Relaxed structures: BaBi5

Films of BaBi5 with (100) faces were cut to different thicknesses. Each has the bulk's composition, and bare surfaces. Indices refer to the conventional cell of the ordered crystal (Immm). The in-plane lattice was held at the bulk's, and all atoms relaxed.

BaBi5 (Immm), relaxed in PBEsol (doubtful: it relaxed to a cell whose proportions differ from the given one's by over 8%):
{"group": "Immm", "cell": {"a": 5.07, "b": 7.088, "c": 11.106}, "sites": [["Ba", "2a", 0, 0, 0], ["Bi", "2d", 0, 0.5, 0], ["Bi", "8l", 0, 0.2186, 0.3368]]}

The (100) surface of BaBi5 (Immm), 5.1 Å film, relaxed in r2SCAN:
12
Lattice="11.803 0 0 0 7.2275 0 0 0 15.5354" pbc="T T F"
Bi 2.512 1.816 6.352
Bi 9.291 1.816 6.352
Bi 2.512 5.411 6.352
Bi 9.291 5.411 6.352
Ba 5.902 3.614 7.081
Bi 0 3.614 7.287
Bi 5.902 0 8.248
Ba 0 0 8.455
Bi 3.389 1.798 9.184
Bi 8.414 1.798 9.184
Bi 3.389 5.43 9.184
Bi 8.414 5.43 9.184

The (100) surface of BaBi5 (Immm), 5.1 Å film, relaxed in PBEsol:
12
Lattice="11.1067 0 0 0 7.0879 0 0 0 15.5354" pbc="T T F"
Bi 2.419 1.706 6.33
Bi 8.688 1.706 6.33
Bi 2.419 5.382 6.33
Bi 8.688 5.382 6.33
Ba 5.553 3.544 7.041
Bi 0 3.544 7.253
Bi 5.553 0 8.282
Ba 0 0 8.494
Bi 3.135 1.838 9.205
Bi 7.972 1.838 9.205
Bi 3.135 5.25 9.205
Bi 7.972 5.25 9.205

The (100) surface of BaBi5 (Immm), 7.6 Å film, relaxed in r2SCAN:
18
Lattice="11.803 0 0 0 7.2275 0 0 0 18.0708" pbc="T T F"
Bi 1.83 2.133 6.558
Bi 9.973 2.133 6.558
Ba 5.902 3.614 6.619
Bi 1.83 5.095 6.558
Bi 9.973 5.095 6.558
Bi 5.902 0 6.75
Ba 0 0 9.035
Bi 3.842 1.542 9.035
Bi 7.961 1.542 9.035
Bi 0 3.614 9.035
Bi 3.842 5.685 9.035
Bi 7.961 5.685 9.035
Bi 5.902 0 11.321
Bi 1.83 2.133 11.513
Bi 9.973 2.133 11.513
Ba 5.902 3.614 11.451
Bi 1.83 5.095 11.513
Bi 9.973 5.095 11.513

The (100) surface of BaBi5 (Immm), 7.6 Å film, relaxed in PBEsol:
18
Lattice="11.1067 0 0 0 7.0879 0 0 0 18.0708" pbc="T T F"
Bi 1.716 2.031 6.516
Bi 9.39 2.031 6.516
Bi 1.716 5.057 6.516
Bi 9.39 5.057 6.516
Ba 5.553 3.544 6.581
Bi 5.553 0 6.734
Ba 0 0 9.035
Bi 3.635 1.558 9.035
Bi 7.472 1.558 9.035
Bi 0 3.544 9.035
Bi 3.635 5.53 9.035
Bi 7.472 5.53 9.035
Bi 5.553 0 11.337
Ba 5.553 3.544 11.49
Bi 1.716 2.031 11.555
Bi 9.39 2.031 11.555
Bi 1.716 5.057 11.555
Bi 9.39 5.057 11.555

The (100) surface of BaBi5 (Immm), 10.1 Å film, relaxed in r2SCAN:
24
Lattice="11.803 0 0 0 7.2275 0 0 0 20.6062" pbc="T T F"
Bi 2.479 1.853 6.618
Bi 9.324 1.853 6.618
Ba 5.902 3.614 6.606
Bi 2.479 5.374 6.618
Bi 9.324 5.374 6.618
Bi 5.902 0 6.689
Bi 0 3.614 7.8
Ba 0 0 8.775
Bi 4.052 1.571 9.163
Bi 7.751 1.571 9.163
Bi 4.052 5.656 9.163
Bi 7.751 5.656 9.163
Bi 1.849 2.043 11.443
Bi 9.954 2.043 11.443
Bi 1.849 5.185 11.443
Bi 9.954 5.185 11.443
Ba 5.902 3.614 11.831
Bi 5.902 0 12.806
Bi 0 3.614 13.918
Ba 0 0 14
Bi 3.422 1.761 13.988
Bi 8.381 1.761 13.988
Bi 3.422 5.467 13.988
Bi 8.381 5.467 13.988

The (100) surface of BaBi5 (Immm), 10.1 Å film, relaxed in PBEsol:
24
Lattice="11.1067 0 0 0 7.0879 0 0 0 20.6062" pbc="T T F"
Bi 5.553 0 6.392
Bi 2.343 1.738 6.53
Bi 8.764 1.738 6.53
Ba 5.553 3.544 6.513
Bi 2.343 5.35 6.53
Bi 8.764 5.35 6.53
Bi 0 3.544 7.893
Ba 0 0 8.824
Bi 3.834 1.56 9.134
Bi 7.273 1.56 9.134
Bi 3.834 5.528 9.134
Bi 7.273 5.528 9.134
Bi 1.719 1.984 11.472
Bi 9.387 1.984 11.472
Bi 1.719 5.104 11.472
Bi 9.387 5.104 11.472
Ba 5.553 3.544 11.782
Bi 5.553 0 12.713
Ba 0 0 14.093
Bi 3.211 1.806 14.076
Bi 7.896 1.806 14.076
Bi 3.211 5.282 14.076
Bi 7.896 5.282 14.076
Bi 0 3.544 14.214
